Relaxed structures from a DFT study of S on O's site in GeO2 (P3121)

They can include metastable forms and reference structures, such as a clean host or a free molecule. Learned potentials proposed many of the starting structures, and made any amorphous part.

A periodic cell (24 Ge, 47 O and 1 S atoms, charge +4), relaxed in HSE06:
72
Lattice="-4.9875 -8.6387 0 -9.9751 0 0 0 0 -11.3487" pbc="T T T"
Ge -8.644 -6.156 -11.17
O -3.743 -4.709 -11.203
O -6.918 -5.647 -11.026
O -9.52 -4.713 -10.755
O -1.794 -0.443 -10.846
O -6.634 -0.626 -10.657
O -5.818 -3.408 -10.195
Ge -3.806 -3.418 -10.063
O -11.675 -3.142 -10.093
O -13.71 -7.403 -10.033
O -8.842 -7.395 -9.925
S -6.605 -4.799 -9.676
Ge -2.844 -0.093 -9.513
Ge -10.537 -4.397 -9.39
Ge -7.817 -0.118 -9.45
O -3.752 -1.615 -9.113
O -8.924 -1.388 -9.017
O -11.513 -5.729 -8.902
O -3.949 -3.982 -8.389
O -6.91 -8.516 -8.056
O -11.886 -8.362 -8.024
O -9.645 -3.864 -8.009
Ge -8.838 -2.385 -7.593
Ge -11.33 -6.8 -7.528
Ge -3.736 -2.517 -7.475
O -7.19 -2.651 -7.108
O -9.698 -6.961 -6.964
O -2.12 -2.619 -6.905
Ge -6.45 -7.606 -6.686
O -4.758 -7.293 -6.702
O -4.702 -1.708 -6.317
O -7.234 -6.159 -6.194
O -9.595 -1.621 -6.205
O -12.176 -6.139 -6.149
Ge -6.365 -1.884 -5.79
Ge -3.828 -6.261 -5.661
Ge -8.901 -6.177 -5.64
Ge -1.204 -1.942 -5.623
O -4.414 -4.661 -5.369
O -1.864 -0.235 -5.31
O -9.461 -4.611 -5.184
O -6.958 -0.332 -5.247
O -6.383 -2.879 -4.346
O -8.872 -7.198 -4.203
O -13.821 -7.213 -4.054
O -11.316 -2.818 -4.147
Ge -5.268 -4.122 -3.928
Ge -12.595 -8.585 -3.691
Ge -7.754 -8.403 -3.707
Ge -10.303 -4.193 -3.705
O -6.042 -5.558 -3.295
O -11.24 -5.526 -3.117
O -8.752 -1.088 -3.08
O -3.721 -1.05 -3.074
O -6.38 -8.173 -2.678
Ge -5.177 -6.929 -2.716
O -4.106 -3.774 -2.688
O -11.381 -8.217 -2.526
O -9.174 -3.822 -2.446
Ge -3.474 -2.361 -1.962
Ge -10.794 -6.692 -1.895
Ge -8.606 -2.315 -1.854
O -4.145 -7.067 -1.384
O -9.106 -6.777 -1.386
O -6.924 -2.599 -1.44
O -1.846 -2.566 -1.445
O -11.594 -6.404 -0.38
O -9.396 -1.818 -0.366
O -4.321 -2.116 -0.338
Ge -13.285 -6.379 -0.01
Ge -6.11 -2.066 -0.039
Ge -11.076 -1.947 -0.002

A periodic cell (24 Ge, 47 O and 1 S atoms, charge +4), relaxed in DD-RSH-CAM:
72
Lattice="-4.9875 -8.6387 0 -9.9751 0 0 0 0 -11.3487" pbc="T T T"
Ge -3.539 -6.059 -11.314
O -6.839 -0.208 -11.039
O -9.197 -4.972 -10.796
O -1.548 -0.537 -10.796
O -3.82 -4.461 -10.683
Ge -4.516 -3.045 -10.151
O -6.193 -2.717 -10.182
O -8.67 -7.589 -10.01
O -13.733 -7.15 -9.997
O -11.037 -3.066 -9.98
Ge -12.758 -8.499 -9.61
Ge -10.141 -4.447 -9.484
Ge -2.619 -0.174 -9.546
O -3.561 -1.755 -9.174
O -8.714 -1.228 -9.107
O -11.229 -5.599 -8.871
O -11.744 -8.25 -8.251
O -9.096 -3.9 -8.198
O -4.76 -3.534 -8.184
O -2.017 -0.085 -7.93
Ge -8.692 -2.308 -7.806
Ge -11.243 -6.745 -7.597
S -6.154 -4.024 -7.485
Ge -3.623 -2.322 -7.457
O -6.949 -2.585 -7.115
O -9.696 -7.041 -6.939
O -2.113 -2.782 -6.887
O -4.745 -7.291 -6.785
Ge -6.354 -7.791 -6.634
O -12.236 -6.125 -6.353
O -9.543 -1.738 -6.423
O -4.556 -1.48 -6.328
O -7.203 -6.401 -6.167
Ge -11.045 -2.1 -5.679
Ge -8.844 -6.395 -5.619
Ge -3.771 -6.391 -5.636
Ge -6.094 -1.799 -5.616
O -1.683 -0.418 -5.287
O -9.322 -4.827 -5.159
O -4.338 -4.831 -5.194
O -6.898 -0.379 -5.215
O -6.138 -2.95 -4.388
O -8.823 -7.488 -4.285
O -11.136 -2.997 -4.255
O -13.786 -7.317 -4.197
Ge -12.776 -8.619 -3.759
Ge -5.208 -4.296 -3.808
Ge -7.654 -8.573 -3.712
Ge -10.216 -4.389 -3.748
O -8.777 -1.331 -3.383
O -11.192 -5.682 -3.234
O -6.284 -5.471 -3.192
O -3.543 -1.297 -3.192
O -6.499 -8.108 -2.569
O -9.174 -3.947 -2.467
O -4.173 -3.851 -2.505
O -11.75 -8.245 -2.442
Ge -8.601 -2.4 -2.057
Ge -11.117 -6.742 -1.872
Ge -6.064 -6.57 -1.882
Ge -3.49 -2.424 -1.9
O -6.926 -2.465 -1.628
O -9.521 -7.114 -1.333
O -4.456 -6.576 -1.313
O -1.932 -2.648 -1.272
O -9.334 -1.813 -0.614
O -7.012 -6.223 -0.503
O -11.899 -6.02 -0.525
O -4.483 -1.968 -0.432
Ge -6.31 -1.714 -0.253
Ge -8.625 -6.473 -0.016
Ge -10.904 -2.052 -0.005

A periodic cell (24 Ge, 47 O and 1 S atoms, charge +3, net moment 1 μB), relaxed in DD-RSH-CAM:
72
Lattice="-4.9875 -8.6387 0 -9.9751 0 0 0 0 -11.3487" pbc="T T T"
Ge -8.556 -6.306 -11.226
O -4.231 -4.869 -11.12
O -1.711 -0.502 -10.77
O -6.659 -0.401 -10.806
O -9.078 -4.787 -10.687
Ge -5.827 -4.728 -10.583
O -6.381 -3.139 -10.513
O -13.629 -7.32 -10.036
O -11.177 -3.079 -10.024
O -8.432 -7.302 -9.852
Ge -7.706 -0.021 -9.491
Ge -10.196 -4.342 -9.431
Ge -2.659 -0.129 -9.404
O -11.173 -5.662 -8.96
O -8.73 -1.307 -9.01
O -3.793 -1.339 -8.947
S -5.647 -4.763 -8.261
O -4.421 -3.862 -8.288
O -11.793 -8.215 -8.101
O -9.255 -3.864 -8.075
O -6.675 -8.511 -8.002
Ge -11.212 -6.693 -7.582
Ge -8.691 -2.311 -7.623
Ge -3.773 -2.32 -7.557
O -2.21 -2.676 -6.97
O -7.102 -2.507 -7.015
O -9.645 -6.948 -6.938
Ge -6.25 -7.721 -6.566
O -4.622 -7.263 -6.627
O -9.672 -1.654 -6.357
O -12.159 -5.967 -6.343
O -4.644 -1.735 -6.235
O -7.137 -6.334 -6.13
Ge -1.22 -2.055 -5.721
Ge -6.261 -1.877 -5.655
Ge -8.791 -6.276 -5.629
Ge -3.657 -6.291 -5.553
O -1.721 -0.323 -5.252
O -4.429 -4.791 -5.22
O -9.258 -4.706 -5.16
O -6.804 -0.354 -5.112
O -8.818 -7.337 -4.256
O -11.217 -2.972 -4.3
O -6.308 -2.986 -4.349
O -13.557 -7.14 -4.073
Ge -10.176 -4.254 -3.771
Ge -5.256 -4.221 -3.816
Ge -12.64 -8.54 -3.682
Ge -7.727 -8.521 -3.732
O -3.52 -1.324 -3.357
O -8.8 -1.101 -3.253
O -11.068 -5.611 -3.242
O -6.219 -5.476 -3.102
O -9.196 -3.774 -2.464
O -4.193 -3.806 -2.538
O -11.535 -8.192 -2.401
O -6.732 -8.057 -2.415
Ge -3.534 -2.339 -1.952
Ge -8.643 -2.232 -1.97
Ge -10.907 -6.674 -1.909
Ge -5.944 -6.633 -1.897
O -6.968 -2.343 -1.636
O -4.396 -7.048 -1.361
O -1.954 -2.585 -1.356
O -9.28 -6.869 -1.307
O -4.469 -1.636 -0.688
O -11.802 -6.077 -0.562
O -9.446 -1.725 -0.54
O -6.775 -5.911 -0.312
Ge -6.116 -1.803 -0.259
Ge -13.406 -6.373 -0.091
Ge -11.049 -1.995 -0.002

A periodic cell (24 Ge, 47 O and 1 S atoms, charge +2), relaxed in DD-RSH-CAM:
72
Lattice="-4.9875 -8.6387 0 -9.9751 0 0 0 0 -11.3487" pbc="T T T"
Ge -3.864 -6.405 -11.281
O -6.87 -0.19 -10.972
O -1.741 -0.434 -10.862
O -9.308 -4.777 -10.849
O -4.874 -5.131 -10.451
O -8.637 -7.293 -9.987
O -11.187 -2.971 -9.952
O -13.798 -7.366 -9.873
O -6.272 -2.396 -9.851
Ge -12.659 -8.581 -9.462
Ge -7.645 -8.597 -9.5
S -6.127 -5.384 -9.525
Ge -10.206 -4.29 -9.477
O -8.671 -1.202 -8.859
O -11.193 -5.526 -8.836
O -3.608 -1.203 -8.821
Ge -5.842 -3.388 -8.567
O -9.029 -3.858 -8.254
O -11.599 -8.177 -8.181
O -6.57 -8.189 -8.2
O -4.291 -3.605 -7.926
Ge -11.013 -6.679 -7.574
Ge -5.916 -6.744 -7.6
Ge -8.599 -2.34 -7.614
Ge -3.404 -2.193 -7.445
O -6.818 -2.641 -7.192
O -9.378 -6.891 -7.118
O -4.338 -6.887 -7.025
O -1.825 -2.594 -6.97
O -6.933 -5.945 -6.465
O -11.847 -6.159 -6.163
O -4.388 -1.579 -6.158
O -9.292 -1.878 -6.141
Ge -8.498 -6.3 -5.768
Ge -13.459 -6.324 -5.624
Ge -10.921 -2.055 -5.577
Ge -5.953 -1.972 -5.621
O -9.156 -4.859 -5.117
O -4.073 -4.82 -5.06
O -6.762 -0.57 -5.136
O -1.595 -0.542 -5.129
O -8.565 -7.427 -4.484
O -6.161 -3.193 -4.471
O -13.701 -7.464 -4.371
O -11.089 -3.135 -4.277
Ge -2.686 -0.108 -3.867
Ge -5.147 -4.412 -3.781
Ge -7.751 -0.108 -3.779
Ge -10.131 -4.46 -3.748
O -6.158 -5.721 -3.347
O -8.715 -1.424 -3.268
O -3.717 -1.381 -3.34
O -11.232 -5.658 -3.205
O -6.825 -8.277 -2.457
O -11.869 -8.212 -2.4
O -9.156 -3.999 -2.406
O -4.348 -3.864 -2.364
Ge -6.25 -6.747 -1.973
Ge -8.639 -2.45 -1.882
Ge -3.673 -2.348 -1.912
Ge -11.342 -6.677 -1.823
O -4.707 -7.013 -1.27
O -7.029 -2.568 -1.279
O -2.1 -2.629 -1.301
O -9.781 -6.997 -1.209
O -7.204 -6.049 -0.736
O -12.315 -5.952 -0.562
O -9.54 -1.802 -0.576
O -4.545 -1.626 -0.604
Ge -6.169 -1.688 -0.098
Ge -8.75 -6.301 -0.049
Ge -1.169 -1.974 -0.017

A periodic cell (24 Ge, 47 O and 1 S atoms, charge +1, net moment 1 μB), relaxed in DD-RSH-CAM:
72
Lattice="-4.9875 -8.6387 0 -9.9751 0 0 0 0 -11.3487" pbc="T T T"
O -4.21 -4.726 -10.874
O -6.768 -0.318 -10.878
O -9.253 -4.837 -10.795
O -1.722 -0.474 -10.821
O -8.707 -7.421 -10
O -13.711 -7.276 -9.979
O -11.204 -3.037 -10.023
O -6.071 -2.792 -10.042
Ge -5.054 -4.066 -9.568
Ge -12.694 -8.576 -9.481
Ge -10.211 -4.313 -9.467
Ge -2.721 -0.079 -9.49
S -6.759 -5.403 -8.954
O -11.217 -5.568 -8.885
O -3.689 -1.365 -8.921
O -8.683 -1.236 -8.936
O -9.193 -3.822 -8.166
O -6.718 -8.315 -8.117
O -11.702 -8.159 -8.142
O -4.189 -3.865 -8.115
Ge -11.115 -6.659 -7.563
Ge -8.61 -2.309 -7.595
Ge -3.587 -2.355 -7.516
Ge -6.164 -6.909 -7.348
O -9.5 -6.866 -7.016
O -4.513 -6.946 -6.985
O -7.007 -2.6 -7.043
O -1.994 -2.606 -6.968
O -12.005 -6.069 -6.216
O -9.488 -1.703 -6.249
O -4.521 -1.738 -6.227
O -7.025 -6.212 -6.058
Ge -6.133 -1.983 -5.688
Ge -13.594 -6.298 -5.638
Ge -8.688 -6.327 -5.601
Ge -11.073 -1.957 -5.648
O -9.225 -4.789 -5.096
O -4.275 -4.809 -5.116
O -6.748 -0.477 -5.149
O -1.724 -0.435 -5.148
O -6.224 -3.056 -4.351
O -13.704 -7.383 -4.319
O -8.792 -7.427 -4.299
O -11.155 -3.01 -4.299
Ge -10.188 -4.314 -3.751
Ge -5.233 -4.325 -3.766
Ge -7.711 -0.032 -3.798
Ge -2.713 -0.014 -3.796
O -8.712 -1.311 -3.259
O -3.672 -1.339 -3.305
O -11.2 -5.6 -3.243
O -6.248 -5.578 -3.186
O -11.736 -8.197 -2.454
O -6.746 -8.179 -2.449
O -9.203 -3.882 -2.413
O -4.253 -3.86 -2.434
Ge -11.13 -6.689 -1.918
Ge -6.15 -6.68 -1.873
Ge -8.606 -2.359 -1.903
Ge -3.61 -2.355 -1.929
O -9.53 -6.951 -1.354
O -2.018 -2.607 -1.351
O -6.988 -2.533 -1.358
O -4.541 -6.898 -1.326
O -11.998 -6.053 -0.576
O -9.487 -1.751 -0.559
O -4.484 -1.625 -0.632
O -7.035 -6.123 -0.498
Ge -6.1 -1.787 -0.098
Ge -8.67 -6.348 -0.008
Ge -3.622 -6.274 -0.025
Ge -11.095 -1.983 -0.029

A periodic cell (24 Ge, 47 O and 1 S atoms), relaxed in DD-RSH-CAM:
72
Lattice="-4.9875 -8.6387 0 -9.9751 0 0 0 0 -11.3487" pbc="T T T"
Ge -8.656 -6.342 -11.337
O -6.761 -0.334 -10.881
O -9.255 -4.832 -10.779
O -4.195 -4.693 -10.84
O -1.684 -0.453 -10.796
O -8.753 -7.482 -10.047
O -13.694 -7.281 -9.986
O -11.208 -3.042 -10.034
O -6.052 -2.797 -10.019
Ge -12.681 -8.575 -9.487
Ge -10.215 -4.308 -9.456
Ge -5.145 -4.162 -9.51
Ge -2.69 -0.048 -9.461
S -6.772 -5.443 -8.98
O -11.208 -5.582 -8.89
O -3.656 -1.36 -8.938
O -8.674 -1.231 -8.935
O -6.745 -8.322 -8.053
O -11.685 -8.163 -8.146
O -4.174 -3.875 -8.121
O -9.289 -3.783 -8.113
Ge -11.097 -6.664 -7.562
Ge -3.581 -2.367 -7.551
Ge -8.611 -2.3 -7.589
Ge -6.167 -6.823 -7.431
O -4.514 -6.951 -7.003
O -9.483 -6.866 -7.015
O -7.01 -2.564 -7.034
O -1.996 -2.625 -6.969
O -4.507 -1.73 -6.253
O -11.997 -6.089 -6.217
O -9.48 -1.689 -6.236
O -6.973 -6.312 -5.997
Ge -13.603 -6.311 -5.668
Ge -11.07 -1.968 -5.662
Ge -6.111 -1.971 -5.696
Ge -8.64 -6.354 -5.605
O -9.186 -4.818 -5.085
O -4.238 -4.806 -5.124
O -6.72 -0.47 -5.134
O -1.726 -0.467 -5.13
O -6.192 -3.051 -4.362
O -8.81 -7.453 -4.298
O -13.692 -7.379 -4.327
O -11.129 -3.032 -4.316
Ge -10.163 -4.329 -3.759
Ge -5.207 -4.33 -3.785
Ge -7.699 -0.022 -3.796
Ge -2.719 -0.029 -3.799
O -3.674 -1.356 -3.306
O -8.692 -1.307 -3.252
O -11.193 -5.594 -3.236
O -6.221 -5.591 -3.226
O -6.739 -8.186 -2.463
O -11.736 -8.183 -2.448
O -9.184 -3.877 -2.42
O -4.242 -3.87 -2.437
Ge -11.138 -6.675 -1.901
Ge -6.154 -6.677 -1.898
Ge -8.59 -2.358 -1.896
Ge -3.61 -2.362 -1.922
O -2.011 -2.584 -1.35
O -9.544 -6.922 -1.337
O -4.556 -6.882 -1.314
O -6.977 -2.534 -1.346
O -7.074 -6.079 -0.585
O -12.025 -6.033 -0.58
O -9.485 -1.752 -0.562
O -4.483 -1.616 -0.645
Ge -6.081 -1.814 -0.067
Ge -3.649 -6.238 -0.005
Ge -11.094 -1.967 -0.019

A periodic cell (24 Ge, 47 O and 1 S atoms, charge +4), relaxed in DD-RSH-CAM:
72
Lattice="-4.9875 -8.6387 0 -9.9751 0 0 0 0 -11.3487" pbc="T T T"
O -3.711 -4.733 -11.178
Ge -8.657 -6.154 -11.141
O -6.973 -5.585 -11.032
O -1.772 -0.509 -10.798
O -9.56 -4.767 -10.694
O -6.609 -0.688 -10.614
O -5.777 -3.425 -10.243
O -13.633 -7.424 -10.09
Ge -3.797 -3.43 -10.092
O -11.69 -3.171 -10.117
O -8.774 -7.421 -9.957
S -6.614 -4.76 -9.704
Ge -7.776 -0.113 -9.457
Ge -2.819 -0.11 -9.507
Ge -10.57 -4.388 -9.372
O -3.722 -1.62 -9.142
O -8.883 -1.341 -8.998
O -11.505 -5.703 -8.843
O -3.953 -3.937 -8.433
O -11.873 -8.323 -8.051
O -6.95 -8.506 -8.04
O -9.698 -3.777 -8.044
Ge -8.87 -2.344 -7.605
Ge -11.34 -6.792 -7.511
Ge -3.759 -2.491 -7.522
O -7.269 -2.627 -7.067
O -9.742 -6.929 -6.914
O -2.193 -2.592 -6.883
Ge -6.48 -7.648 -6.663
O -4.813 -7.32 -6.618
O -4.774 -1.737 -6.4
O -9.676 -1.611 -6.259
O -12.227 -6.208 -6.155
O -7.269 -6.227 -6.182
Ge -6.385 -1.909 -5.792
Ge -3.848 -6.303 -5.639
Ge -8.904 -6.201 -5.614
Ge -1.242 -1.952 -5.641
O -4.397 -4.716 -5.338
O -1.897 -0.266 -5.317
O -9.444 -4.653 -5.153
O -6.976 -0.392 -5.211
O -6.33 -2.915 -4.388
O -8.837 -7.224 -4.205
O -11.272 -2.829 -4.186
O -13.802 -7.23 -4.04
Ge -5.239 -4.138 -3.935
Ge -12.572 -8.576 -3.684
Ge -7.729 -8.415 -3.718
Ge -10.269 -4.171 -3.713
O -5.971 -5.559 -3.29
O -11.177 -5.479 -3.088
O -8.696 -1.034 -2.998
O -3.659 -1.032 -3.033
O -6.341 -8.152 -2.758
Ge -5.142 -6.937 -2.739
O -4.115 -3.715 -2.715
O -11.361 -8.14 -2.575
O -9.158 -3.749 -2.488
Ge -3.475 -2.351 -1.956
Ge -10.78 -6.658 -1.901
Ge -8.598 -2.292 -1.83
O -4.169 -7.023 -1.385
O -6.941 -2.56 -1.406
O -1.872 -2.552 -1.426
O -9.128 -6.728 -1.346
O -11.614 -6.403 -0.425
O -4.323 -2.148 -0.351
O -9.427 -1.878 -0.366
Ge -13.278 -6.381 -0.041
Ge -6.087 -2.085 -0.037
Ge -11.085 -1.986 0.001

A periodic cell (24 Ge and 48 O atoms), relaxed in HSE06:
72
Lattice="-4.9875 -8.6387 0 -9.9751 0 0 0 0 -11.3487" pbc="T T T"
O -9.236 -4.729 -10.854
O -1.722 -0.394 -10.856
O -4.22 -4.708 -10.833
O -6.725 -0.396 -10.849
O -13.74 -7.324 -10.005
O -8.748 -7.335 -10.008
O -11.226 -2.993 -9.994
O -6.26 -3.007 -10.015
Ge -12.71 -8.625 -9.483
Ge -7.714 -8.629 -9.488
Ge -10.216 -4.309 -9.479
Ge -5.236 -4.303 -9.478
O -11.251 -5.599 -8.953
O -6.252 -5.618 -8.974
O -8.746 -1.289 -8.969
O -3.735 -1.312 -8.98
O -11.729 -8.208 -8.108
O -6.742 -8.208 -8.105
O -9.217 -3.892 -8.115
O -4.281 -3.884 -8.085
Ge -11.117 -6.671 -7.586
Ge -6.125 -6.669 -7.59
Ge -3.635 -2.351 -7.584
Ge -8.617 -2.349 -7.592
O -9.478 -6.905 -7.069
O -4.486 -6.896 -7.07
O -6.981 -2.585 -7.061
O -2.006 -2.621 -7.045
O -11.97 -6.026 -6.21
O -6.98 -6.008 -6.224
O -9.488 -1.695 -6.233
O -4.493 -1.654 -6.237
Ge -8.619 -6.246 -5.705
Ge -3.637 -6.246 -5.695
Ge -6.125 -1.912 -5.701
Ge -1.144 -1.937 -5.693
O -9.243 -4.71 -5.189
O -4.243 -4.703 -5.18
O -6.751 -0.377 -5.184
O -1.764 -0.394 -5.193
O -13.757 -7.308 -4.322
O -8.743 -7.303 -4.325
O -11.231 -2.982 -4.304
O -6.238 -2.968 -4.321
Ge -12.726 -8.607 -3.807
Ge -7.722 -8.608 -3.809
Ge -10.212 -4.295 -3.801
Ge -5.225 -4.279 -3.804
O -11.238 -5.593 -3.28
O -6.258 -5.571 -3.279
O -8.746 -1.282 -3.291
O -3.754 -1.267 -3.275
O -6.71 -8.19 -2.455
O -11.735 -8.193 -2.437
O -9.203 -3.891 -2.441
O -4.224 -3.874 -2.438
Ge -11.103 -6.664 -1.914
Ge -6.112 -6.65 -1.92
Ge -8.596 -2.35 -1.923
Ge -3.61 -2.339 -1.91
O -9.463 -6.911 -1.401
O -4.472 -6.876 -1.399
O -6.953 -2.574 -1.408
O -1.971 -2.58 -1.391
O -11.951 -6.018 -0.535
O -6.972 -6.023 -0.541
O -9.446 -1.71 -0.543
O -4.47 -1.698 -0.535
Ge -8.612 -6.264 -0.026
Ge -3.617 -6.246 -0.02
Ge -11.086 -1.935 -0.023
Ge -6.108 -1.933 -0.026

A periodic cell (24 Ge and 48 O atoms), relaxed in DD-RSH-CAM:
72
Lattice="-4.9875 -8.6387 0 -9.9751 0 0 0 0 -11.3487" pbc="T T T"
O -9.229 -4.782 -10.822
O -4.212 -4.751 -10.793
O -6.716 -0.442 -10.822
O -1.709 -0.437 -10.826
O -13.697 -7.35 -10.051
O -6.221 -3.031 -10.052
O -8.704 -7.366 -10.049
O -11.172 -3.015 -10.03
Ge -12.69 -8.622 -9.493
Ge -7.69 -8.631 -9.495
Ge -10.19 -4.308 -9.481
Ge -5.22 -4.298 -9.477
O -3.681 -1.294 -8.962
O -11.206 -5.57 -8.922
O -6.214 -5.589 -8.947
O -8.7 -1.264 -8.947
O -11.732 -8.153 -8.147
O -6.742 -8.157 -8.142
O -9.211 -3.844 -8.148
O -4.287 -3.83 -8.113
Ge -11.131 -6.65 -7.587
Ge -6.138 -6.649 -7.596
Ge -8.626 -2.33 -7.6
Ge -3.645 -2.331 -7.588
O -9.526 -6.882 -7.034
O -4.534 -6.872 -7.039
O -7.026 -2.551 -7.028
O -2.056 -2.6 -7.008
O -12.02 -6.039 -6.25
O -7.029 -6.029 -6.264
O -9.533 -1.71 -6.28
O -4.538 -1.657 -6.281
Ge -8.632 -6.258 -5.707
Ge -3.653 -6.256 -5.701
Ge -6.132 -1.911 -5.706
Ge -1.151 -1.949 -5.7
O -9.243 -4.753 -5.162
O -4.251 -4.745 -5.156
O -6.752 -0.409 -5.159
O -1.763 -0.437 -5.169
O -13.716 -7.321 -4.355
O -8.699 -7.321 -4.358
O -6.185 -2.97 -4.354
O -11.181 -2.994 -4.338
Ge -12.706 -8.595 -3.812
Ge -7.693 -8.596 -3.814
Ge -10.189 -4.286 -3.805
Ge -5.202 -4.263 -3.808
O -8.701 -1.249 -3.264
O -11.192 -5.556 -3.248
O -6.22 -5.519 -3.241
O -3.701 -1.225 -3.237
O -11.734 -8.134 -2.474
O -6.688 -8.126 -2.502
O -9.193 -3.834 -2.48
O -4.207 -3.815 -2.481
Ge -11.11 -6.639 -1.917
Ge -6.114 -6.619 -1.925
Ge -8.596 -2.326 -1.929
Ge -3.607 -2.315 -1.913
O -9.503 -6.885 -1.374
O -4.505 -6.83 -1.375
O -2.002 -2.552 -1.361
O -6.985 -2.541 -1.386
O -11.987 -6.034 -0.568
O -7.01 -6.049 -0.575
O -9.478 -1.729 -0.58
O -4.498 -1.721 -0.568
Ge -8.617 -6.282 -0.03
Ge -3.62 -6.253 -0.02
Ge -11.084 -1.947 -0.024
Ge -6.111 -1.945 -0.032

A periodic cell (24 Ge, 47 O and 1 S atoms, charge +2), relaxed in DD-RSH-CAM:
72
Lattice="-4.9875 -8.6387 0 -9.9751 0 0 0 0 -11.3487" pbc="T T T"
Ge -8.592 -6.296 -11.299
Ge -11.017 -1.961 -11.341
Ge -5.924 -1.889 -11.312
O -4.297 -5.036 -10.99
O -9.027 -4.779 -10.661
O -1.623 -0.461 -10.732
O -6.569 -0.441 -10.712
Ge -5.847 -5.25 -10.345
O -13.584 -7.434 -10.094
O -8.666 -7.436 -10.054
O -11.197 -3.115 -10.08
Ge -10.204 -4.348 -9.439
S -6.125 -3.253 -9.389
Ge -2.679 -0.058 -9.448
Ge -7.645 -0.039 -9.412
O -6.265 -6.237 -9.062
O -11.186 -5.666 -8.963
O -3.82 -1.274 -9.042
O -8.636 -1.345 -8.932
O -4.869 -3.51 -8.465
O -11.718 -8.2 -8.05
O -9.311 -3.857 -8.066
O -6.864 -8.449 -7.939
Ge -3.863 -2.235 -7.636
Ge -6.164 -6.949 -7.471
Ge -11.142 -6.662 -7.549
Ge -8.749 -2.334 -7.52
O -4.542 -7.016 -6.959
O -9.539 -6.839 -6.988
O -2.338 -2.687 -7.007
O -7.206 -2.589 -6.831
O -9.783 -1.639 -6.361
O -7.028 -6.073 -6.287
O -12.074 -6.008 -6.265
O -4.707 -1.631 -6.297
Ge -3.671 -6.291 -5.652
Ge -8.637 -6.19 -5.684
Ge -1.368 -1.963 -5.743
Ge -6.251 -1.892 -5.597
O -4.349 -4.776 -5.199
O -9.155 -4.641 -5.16
O -1.892 -0.429 -5.164
O -6.819 -0.362 -5.107
O -11.236 -2.984 -4.364
O -8.716 -7.216 -4.298
O -13.691 -7.257 -4.223
O -6.159 -2.918 -4.221
Ge -7.754 -8.534 -3.787
Ge -10.13 -4.179 -3.82
Ge -5.149 -4.228 -3.783
Ge -12.661 -8.531 -3.699
O -11.088 -5.505 -3.29
O -3.731 -1.177 -3.196
O -6.161 -5.449 -3.094
O -8.565 -1.211 -3.081
O -9.157 -3.778 -2.451
O -4.075 -3.818 -2.503
O -11.569 -8.095 -2.439
O -6.767 -8.072 -2.43
Ge -10.917 -6.582 -1.988
Ge -5.957 -6.67 -1.943
Ge -3.486 -2.314 -1.94
Ge -8.499 -2.339 -1.797
O -4.389 -7.064 -1.408
O -9.291 -6.762 -1.421
O -1.873 -2.481 -1.405
O -6.934 -2.692 -1.102
O -11.803 -6.045 -0.597
O -4.345 -1.752 -0.539
O -6.811 -6 -0.367
O -9.382 -1.749 -0.449
Ge -13.381 -6.446 -0.123
